Crystal record: Ta3Nb2VN6 (P31m)

Ta3Nb2VN6 was derived from TaNbN2 (P31m; itself made from TaN by substitution) by replacing 33.3% of the Nb by V in an ordered pattern.

Method
VASP relaxed the cell in PBE, with PBE PAW potentials (N, V_sv, Nb_sv, Ta_pv), a 520 eV cutoff, Gaussian smearing of 0.1 eV. A copy was also relaxed with the machine-learned potential PET-OMAD-S.

Computing times, on virtual CPUs of a shared server
Method | k-points | One run
PBE (VASP) | 7×7×5 | not given
TPSS (Quantum ESPRESSO) | 7×7×5 | 9.4 min on 8 CPUs
PET-OMAD-S | n/a | under 1 s on 1 CPU
One run is the wall time to compute the 12-atom cell from scratch, at fixed geometry with those k-points, plus any analysis of its bands, orbitals and charges, which differs between methods.

The density of states is a broadened average over interpolated bands, and can be 20% or more from the value at the Fermi level itself.

Structure
The crystal is trigonal (P31m). Its primitive cell in fractional coordinates:
a, b, c = 5.187, 5.187, 5.807 Å; α, β, γ = 90°, 90°, 120°
N 0.3902 0 0.0022
N 0.6098 0.6098 0.0022
N 0 0.3902 0.0022
N 0.377 0 0.4978
N 0.623 0.623 0.4978
N 0 0.377 0.4978
V 0 0 0.4942
Nb 0.3333 0.6667 0.7479
Nb 0.6667 0.3333 0.7479
Ta 0 0 0.0044
Ta 0.3333 0.6667 0.2528
Ta 0.6667 0.3333 0.2528

Properties
Formation energy (eV/atom): PBE gives −1.155, PET-OMAD-S gives −1.293
Volume per atom (Å³): PBE gives 11.27, PET-OMAD-S gives 10.99
Bulk modulus (GPa): PET-OMAD-S gives 285
Density of states within 0.4 eV of E_F (states/eV per atom): PBE gives 0.16

It has no band gap in PBE, and the states at the Fermi level are mainly V d and Ta d.

Stability
At 0 K, PET-OMAD-S finds no imaginary vibration in a supercell of 48 atoms. Its PBE energy of mixing from TaNbN2 and TaVN2 in the P31m structure is −5 meV/atom.